Cubic Ru3Ga from first principles

This crystal was modelled from Fe3Ga (Pm-3m) by replacing Fe by Ru.

How was it computed?
r2SCAN: meta-GGA DFT (VASP), gave the structure
HSE06: hybrid DFT (VASP), at the r2SCAN geometry
PBEsol: plane-wave DFT (VASP), relaxed for itself
SevenNet-0: machine-learned potential, relaxed for itself

Computing times, on virtual CPUs of a shared Intel Xeon server
Method | k-points | One run
r2SCAN (VASP) | 10×10×10 | not given
r2SCAN (GPAW) | 10×10×10 | 2.2 min on 2 CPUs
PBEsol (VASP) | 10×10×10 | not given
MVS (VASP) | 10×10×10 | not given
revTPSS (VASP) | 10×10×10 | not given
HSE06 (VASP) | 8×8×8 | not given
RPA@PBEsol (VASP) | n/a | not given
SevenNet-0 | n/a | under 1 s on 1 CPU
PBEsol+DMFT (w2dynamics) | 18×18×18 | not given
One run is the wall time to compute the 4-atom cell from scratch, at fixed geometry with those k-points, plus any analysis of its bands, orbitals and charges, which differs between methods. HSE06 (VASP) takes its exact exchange from every second k-point along each axis. The RPA's time for a cell covers about twenty starts of its program, on the primitive cell and several k-meshes, which count as one run. DMFT's k-points and times are for primitive cells, which can have fewer atoms, and one run covers its bands and all the iterations of its loop.

A machine-learned potential finds that this structure, once disturbed, distorts and gains at least 125 meV per atom. HSE06 tends to make a metal's bands too wide and its moments too large, so a GGA is often nearer to measurement. The density of states is a broadened average over interpolated bands, and can be 20% or more from the value at the Fermi level itself.

Where are the atoms?
The crystal is cubic (Pm-3m). Its primitive cell in extended XYZ format, in Å:
4
Lattice="3.806 0 0 0 3.806 0 0 0 3.806" pbc="T T T"
Ru 0 1.903 1.903
Ru 1.903 0 1.903
Ru 1.903 1.903 0
Ga 0 0 0

What does the calculation predict?
Formation energy (eV/atom): r2SCAN gives 0.157, PBEsol gives 0.165, SevenNet-0 gives −0.012
Volume per atom (Å³): r2SCAN gives 13.78, PBEsol gives 13.57, SevenNet-0 gives 13.96
Bulk modulus (GPa): r2SCAN gives 262, PBEsol gives 269, SevenNet-0 gives 254
Density of states at E_F (states/eV per atom): r2SCAN gives 1.41, HSE06 gives 0.66, PBEsol gives 1.47
Shear modulus (GPa): r2SCAN gives 50, PBEsol gives 55, SevenNet-0 gives 17
Debye temperature from elasticity (K): r2SCAN gives 298, PBEsol gives 310, SevenNet-0 gives 177

It has no band gap in r2SCAN, and the states at the Fermi level are mainly Ru d. It has none in HSE06 either. Dynamical mean-field theory (PBEsol+DMFT in w2dynamics; U = 4.7 eV and J = 0.62 eV on Ru d) describes the paramagnet at 600 K. Such results depend on U and J. The paramagnet is a Fermi liquid. It has a mass enhancement of 1.4 and no large unscreened d moment.

What is known of its stability?
At 0 K, PBEsol finds no imaginary vibration at the zone centre, though SevenNet-0 finds it unstable, with imaginary vibration at the zone centre (down to 31i cm⁻¹). In r2SCAN it is unstable against its elements. The RPA's numerical error is about 5 meV per atom in a crystal with a clear gap and 15 in one without (40 in a magnetic metal), or at times three times that, so it doesn't resolve smaller differences. In RPA@PBEsol (VASP), at the r2SCAN geometry and so with some strain energy, this crystal's formation energy from the elements is 0.131 eV/atom.